Relaxed structures: Nb8W

Films of Nb8W with (110) faces were cut to different thicknesses. Each has the bulk's composition, and bare surfaces. The in-plane lattice was held at the bulk's, and all atoms relaxed.

Nb8W (I4/mmm), relaxed in PBEsol:
{"group": "I4/mmm", "cell": {"a": 9.779, "c": 3.25}, "sites": [["Nb", "8h", 0.1636, 0.1636, 0.5], ["Nb", "8i", 0, 0.3328, 0], ["W", "2a", 0, 0, 0]]}

The (110) surface of Nb8W (I4/mmm), 6.9 Å film, relaxed in r2SCAN:
9
Lattice="7.1704 0.0002 0 -0.7484 3.1892 0 0 0 17.6085" pbc="T T F"
Nb 4.521 1.061 6.53
Nb 1.901 2.129 6.53
Nb 0 0 6.574
Nb 2.238 0.525 8.804
W -0.374 1.595 8.804
Nb 4.184 2.664 8.804
Nb 0 0 11.034
Nb 4.521 1.061 11.079
Nb 1.901 2.129 11.079

The (110) surface of Nb8W (I4/mmm), 6.9 Å film, relaxed in PBEsol:
9
Lattice="7.1032 -0.0021 0 -0.7424 3.1636 0 0 0 17.6085" pbc="T T F"
Nb 4.479 1.051 6.549
Nb 1.881 2.11 6.549
Nb 0 0 6.584
Nb 2.218 0.52 8.804
W -0.371 1.582 8.804
Nb 4.143 2.641 8.804
Nb 0 0 11.024
Nb 4.479 1.051 11.059
Nb 1.881 2.11 11.059

The (110) surface of Nb8W (I4/mmm), 13.8 Å film, relaxed in r2SCAN:
18
Lattice="7.1704 0.0002 0 -0.7484 3.1892 0 0 0 24.5296" pbc="T T F"
Nb 4.521 1.061 6.532
Nb 1.901 2.129 6.532
Nb 0 0 6.578
Nb 2.23 0.523 8.775
W -0.374 1.595 8.774
Nb 4.192 2.666 8.775
Nb 0 0 11.059
Nb 4.532 1.064 11.105
Nb 1.89 2.126 11.105
Nb 2.264 0.531 13.424
Nb 4.158 2.658 13.424
Nb -0.374 1.595 13.471
W 0 0 15.756
Nb 4.566 1.071 15.754
Nb 1.856 2.118 15.754
Nb 2.276 0.534 17.998
Nb -0.374 1.595 17.952
Nb 4.146 2.655 17.998

The (110) surface of Nb8W (I4/mmm), 13.8 Å film, relaxed in PBEsol:
18
Lattice="7.1032 -0.0021 0 -0.7424 3.1636 0 0 0 24.5296" pbc="T T F"
Nb 0 0 6.608
Nb 4.485 1.052 6.578
Nb 1.876 2.109 6.578
Nb 2.213 0.519 8.803
W -0.371 1.582 8.799
Nb 4.148 2.642 8.803
Nb 0 0 11.073
Nb 4.492 1.054 11.111
Nb 1.869 2.108 11.111
Nb 2.24 0.526 13.418
Nb 4.121 2.636 13.418
Nb -0.371 1.582 13.457
W 0 0 15.731
Nb 4.519 1.061 15.727
Nb 1.841 2.101 15.727
Nb -0.371 1.582 17.922
Nb 2.247 0.527 17.952
Nb 4.114 2.634 17.952

The (110) surface of Nb8W (I4/mmm), 20.8 Å film, relaxed in r2SCAN:
27
Lattice="7.1704 0.0002 0 -0.7484 3.1892 0 0 0 31.4506" pbc="T T F"
Nb 0 0 6.547
Nb 4.52 1.061 6.502
Nb 1.902 2.129 6.502
Nb 2.23 0.523 8.743
W -0.374 1.595 8.741
Nb 4.192 2.666 8.743
Nb 0 0 11.029
Nb 4.535 1.064 11.077
Nb 1.887 2.125 11.077
Nb 2.265 0.531 13.399
Nb -0.374 1.595 13.444
Nb 4.157 2.658 13.399
W 0 0 15.725
Nb 4.583 1.075 15.725
Nb 1.839 2.114 15.725
Nb -0.374 1.595 18.007
Nb 2.265 0.531 18.052
Nb 4.157 2.658 18.052
Nb 0 0 20.422
Nb 4.535 1.064 20.374
Nb 1.887 2.125 20.374
Nb 2.23 0.523 22.707
W -0.374 1.595 22.71
Nb 4.192 2.666 22.707
Nb 0 0 24.903
Nb 4.52 1.061 24.948
Nb 1.902 2.129 24.948

The (110) surface of Nb8W (I4/mmm), 20.8 Å film, relaxed in PBEsol:
27
Lattice="7.1032 -0.0021 0 -0.7424 3.1636 0 0 0 31.4506" pbc="T T F"
Nb 0 0 6.613
Nb 4.484 1.052 6.582
Nb 1.877 2.109 6.582
Nb 2.213 0.519 8.807
W -0.371 1.582 8.803
Nb 4.148 2.642 8.807
Nb 0 0 11.082
Nb 4.495 1.055 11.122
Nb 1.866 2.107 11.122
Nb 2.242 0.526 13.425
Nb 4.119 2.635 13.425
Nb -0.371 1.582 13.462
W 0 0 15.725
Nb 4.532 1.064 15.725
Nb 1.829 2.098 15.725
Nb 2.242 0.526 18.026
Nb -0.371 1.582 17.989
Nb 4.119 2.635 18.026
Nb 4.495 1.055 20.329
Nb 1.866 2.107 20.329
Nb 0 0 20.369
Nb 2.213 0.519 22.644
W -0.371 1.582 22.647
Nb 4.148 2.642 22.644
Nb 0 0 24.838
Nb 4.484 1.052 24.869
Nb 1.877 2.109 24.869
